Computed properties of Ru4Pd (P-3m1)

This crystal was derived from Ru4Ir (P-3m1; itself made from Ru by substitution) by replacing Ir by Pd.

How was it computed?
The geometry is from PBE (VASP, 450 eV cutoff) under symmetry constraints. Values from the machine-learned potential PET-OMat-S follow a separate relaxation.

Computing times, on virtual CPUs of a shared server
Method | k-points | One run
PBE (VASP) | 14×14×2 | 2.8 min on 2 CPUs
PET-OMat-S | n/a | under 1 s on 1 CPU
One run is the wall time to compute the 10-atom cell from scratch, at fixed geometry with those k-points, plus any analysis of its bands, orbitals and charges, which differs between methods.

The density of states is a broadened average over interpolated bands, and can be 20% or more from the value at the Fermi level itself.

Where are the atoms?
data_Ru4Pd
_symmetry_space_group_name_H-M 'P-3m1'
_symmetry_Int_Tables_number 164
_cell_length_a 2.73
_cell_length_b 2.73
_cell_length_c 21.784
_cell_angle_alpha 90
_cell_angle_beta 90
_cell_angle_gamma 120
loop_
_atom_site_label
_atom_site_fract_x
_atom_site_fract_y
_atom_site_fract_z
Ru1 0.3333 0.6667 0.0488
Ru2 0.6667 0.3333 0.1479
Ru3 0.3333 0.6667 0.2466
Ru4 0.6667 0.3333 0.3419
Pd1 0.3333 0.6667 0.4457

What is known of its stability?
At 0 K, PET-OMat-S finds no imaginary vibration at the zone centre. In PBE it is unstable against its elements.

What does the calculation predict?
Property | PBE | PET-OMat-S
Formation energy (eV/atom) | 0.023 | 0.018
Volume per atom (Å³) | 14.06 | 14.06
Bulk modulus (GPa) | n/a | 259
Density of states at E_F (states/eV per atom) | 0.99 | n/a

It has no band gap in PBE, and the states at the Fermi level are mainly Ru d and Pd d.